Relaxed structures: HfZrO4

One point defect at a time was put into HfZrO4: Zr vacancy; Hf vacancy; H interstitial. The perfect cell has 24 atoms. Its lattice was held, and the atoms relaxed.

A neutral Hf vacancy in HfZrO4 (P21/m), 24-atom cell, spin-polarized, relaxed in PBEsol (VASP):
23
Lattice="-5.1534 3.5703 -0.0003 5.1534 3.5703 0.0003 -0.0004 -3.5703 -7.1373" pbc="T T T"
Hf -4.038 0.778 -6.326
Hf 1.115 1.013 -6.325
O -0.434 2.68 -6.254
O -0.122 -0.89 -6.246
O -2.916 -0.89 -6.126
O 1.966 -0.89 -5.989
Zr -1.356 -0.89 -4.569
O -2.323 0.937 -4.459
O 2.83 0.853 -4.458
O 0.258 1.035 -4.431
O 0.258 4.325 -4.431
Zr -1.222 2.68 -4.241
O -0.062 -0.89 -2.876
O 2.559 2.68 -2.763
Zr 1.369 0.868 -2.646
O -2.646 2.68 -2.584
O 0.08 2.68 -2.626
Zr 1.369 4.492 -2.646
Hf 3.977 2.68 -1.109
O 0.157 0.689 -0.971
O 0.157 4.671 -0.971
O 2.56 4.151 -0.678
O -2.593 4.78 -0.678

A neutral H interstitial in HfZrO4 (P21/m), 24-atom cell, relaxed in PBEsol (VASP):
25
Lattice="-5.1534 3.5703 -0.0003 5.1534 3.5703 0.0003 -0.0004 -3.5703 -7.1373" pbc="T T T"
H -1.633 0.893 -6.74
O -0.35 -0.956 -6.451
O -0.35 2.741 -6.451
Hf -4.049 0.893 -6.392
Hf 1.293 0.893 -6.425
O -3.026 -0.859 -6.026
O 2.127 -0.926 -6.025
Zr -1.331 -0.878 -4.67
O 0.172 0.893 -4.717
Zr -1.331 2.663 -4.67
O 0.196 4.463 -4.595
O 2.814 0.893 -4.385
O -2.268 0.893 -4.11
Zr 1.223 0.893 -2.984
O -0.204 -0.874 -2.88
O -0.204 2.659 -2.88
Zr 1.266 4.463 -2.822
O 2.282 2.586 -2.401
O -2.871 2.77 -2.401
Hf -1.22 2.6 -1.164
Hf 3.933 2.756 -1.163
O 0.243 0.893 -1.095
O 0.225 4.463 -1.024
O 2.881 4.463 -0.718
O -2.146 4.463 -0.468
